Relaxed structures: Na2TeO

The amount of N in Na2TeO was varied, by putting it in place of one O atom (next to 3 Na and 1 Te) in cells of 36 and 24 atoms. In each cell the atoms and the lattice relaxed.

N substituting for O (next to 3 Na and 1 Te) in Na2TeO (P31m), 11.1% N, spin-polarized, relaxed in PBE (VASP):
{"group": "R3m", "cell": {"a": 13.954, "c": 15.602}, "sites": [["N", "3a", 0, 0, 0.2527], ["Na", "9b", 0.0439, 0.5219, 0.4657], ["Na", "9b", 0.0447, 0.5223, 0.132], ["Na", "9b", 0.0449, 0.5224, 0.8037], ["Na", "9b", 0.1703, 0.0852, 0.9655], ["Na", "9b", 0.1712, 0.0856, 0.6341], ["Na", "9b", 0.1757, 0.0878, 0.3072], ["O", "3a", 0, 0, 0.5852], ["O", "3a", 0, 0, 0.9161], ["O", "18c", 0.0001, 0.3348, 0.7701], ["Te", "3a", 0, 0, 0.1246], ["Te", "3a", 0, 0, 0.4566], ["Te", "3a", 0, 0, 0.7878], ["Te", "18c", 0.0014, 0.3337, 0.6386]]}

N substituting for O (next to 3 Na and 1 Te) in Na2TeO (P31m), 16.7% N, spin-polarized, relaxed in PBE (VASP):
{"group": "P31m", "cell": {"a": 8.052, "c": 10.497}, "sites": [["N", "1a", 0, 0, 0.3742], ["Na", "3c", 0, 0.256, 0.9475], ["Na", "3c", 0, 0.2612, 0.4582], ["Na", "3c", 0, 0.5617, 0.203], ["Na", "3c", 0, 0.5683, 0.6978], ["O", "1a", 0, 0, 0.8725], ["O", "2b", "1/3", "2/3", 0.1579], ["O", "2b", "1/3", "2/3", 0.6546], ["Te", "1a", 0, 0, 0.1844], ["Te", "1a", 0, 0, 0.6817], ["Te", "2b", "1/3", "2/3", 0.4588], ["Te", "2b", "1/3", "2/3", 0.9624]]}
